Relaxed structures: FeSi

In FeSi, one Si atom in 16 was replaced by Al, P or As. All runs used one cell of 32 atoms, in which the atoms and the lattice relaxed.

FeSi (P213), relaxed in PBEsol (GPAW):
{"group": "P2_13", "cell": {"a": 4.423}, "sites": [["Fe", "4a", 0.1128, 0.8872, 0.3872], ["Si", "4a", 0.0911, 0.4089, 0.5911]]}

Al substituting for Si in FeSi (P213), 1 in 16, spin-polarized, relaxed in PBEsol (GPAW):
{"group": "R3", "cell": {"a": 12.514, "c": 7.7}, "sites": [["Al", "3a", 0, 0, 0.9062], ["Fe", "3a", 0, 0, 0.6043], ["Fe", "9b", 0.0003, 0.5003, 0.6135], ["Fe", "9b", 0.0076, 0.6293, 0.1292], ["Fe", "9b", 0.0089, 0.1317, 0.1341], ["Fe", "9b", 0.0379, 0.2131, 0.4625], ["Fe", "9b", 0.1735, 0.4602, 0.4605], ["Si", "9b", 0.0002, 0.5008, 0.9084], ["Si", "9b", 0.0527, 0.8571, 0.6977], ["Si", "9b", 0.053, 0.3561, 0.6964], ["Si", "9b", 0.1364, 0.1142, 0.364], ["Si", "9b", 0.1461, 0.6976, 0.6967]]}

P substituting for Si in FeSi (P213), 1 in 16, spin-polarized, relaxed in PBEsol (GPAW):
{"group": "R3", "cell": {"a": 12.52, "c": 7.632}, "sites": [["Fe", "3a", 0, 0, 0.1223], ["Fe", "9b", 0.0003, 0.5002, 0.1116], ["Fe", "9b", 0.0076, 0.1266, 0.6251], ["Fe", "9b", 0.009, 0.6288, 0.6289], ["Fe", "9b", 0.037, 0.2117, 0.9617], ["Fe", "9b", 0.1755, 0.4633, 0.9638], ["P", "3a", 0, 0, 0.4128], ["Si", "9b", 0.0528, 0.3558, 0.1975], ["Si", "9b", 0.0536, 0.8546, 0.1956], ["Si", "9b", 0.1364, 0.1137, 0.8639], ["Si", "9b", 0.1419, 0.6971, 0.1981], ["Si", "9b", 0.1663, 0.3337, 0.7421]]}

As substituting for Si in FeSi (P213), 1 in 16, spin-polarized, relaxed in PBEsol (GPAW):
{"group": "R3", "cell": {"a": 12.545, "c": 7.68}, "sites": [["As", "3a", 0, 0, 0.1607], ["Fe", "3a", 0, 0, 0.8626], ["Fe", "9b", 0.001, 0.5011, 0.8629], ["Fe", "9b", 0.0072, 0.1293, 0.3801], ["Fe", "9b", 0.0084, 0.6278, 0.3793], ["Fe", "9b", 0.037, 0.2124, 0.7113], ["Fe", "9b", 0.1741, 0.4619, 0.7119], ["Si", "9b", 0.0528, 0.356, 0.9467], ["Si", "9b", 0.0541, 0.8546, 0.9433], ["Si", "9b", 0.1367, 0.1141, 0.6144], ["Si", "9b", 0.1414, 0.698, 0.9504], ["Si", "9b", 0.1663, 0.3336, 0.492]]}
